Relaxed structures: SrNbO3

A uniaxial stress strained SrNbO3 along [111]. Positive strain is tensile. Indices refer to the conventional cell of the ordered crystal (Pm-3m). The atoms and the rest of the lattice relaxed, so that the only stress is the imposed one.

SrNbO3 (Pm-3m), +0.8% uniaxial strain along [111], relaxed in PBEsol (VASP):
{"group": "R-3m", "cell": {"a": 5.667, "c": 7.016}, "sites": [["Nb", "3b", 0, 0, 0.5], ["O", "9e", 0, 0.5, 0], ["Sr", "3a", 0, 0, 0]]}

SrNbO3 (Pm-3m), +1.6% uniaxial strain along [111], relaxed in PBEsol (VASP):
{"group": "R-3m", "cell": {"a": 5.65, "c": 7.071}, "sites": [["Nb", "3b", 0, 0, 0.5], ["O", "9e", 0, 0.5, 0], ["Sr", "3a", 0, 0, 0]]}

SrNbO3 (Pm-3m), +2.4% uniaxial strain along [111], relaxed in PBEsol (VASP):
{"group": "R-3m", "cell": {"a": 5.634, "c": 7.127}, "sites": [["Nb", "3b", 0, 0, 0.5], ["O", "9e", 0, 0.5, 0], ["Sr", "3a", 0, 0, 0]]}

SrNbO3 (Pm-3m), +2.4% uniaxial strain along [111], other dimensions held, relaxed in PBEsol (VASP):
{"group": "R-3m", "cell": {"a": 5.683, "c": 7.127}, "sites": [["Nb", "3b", 0, 0, 0.5], ["O", "9e", 0, 0.5, 0], ["Sr", "3a", 0, 0, 0]]}
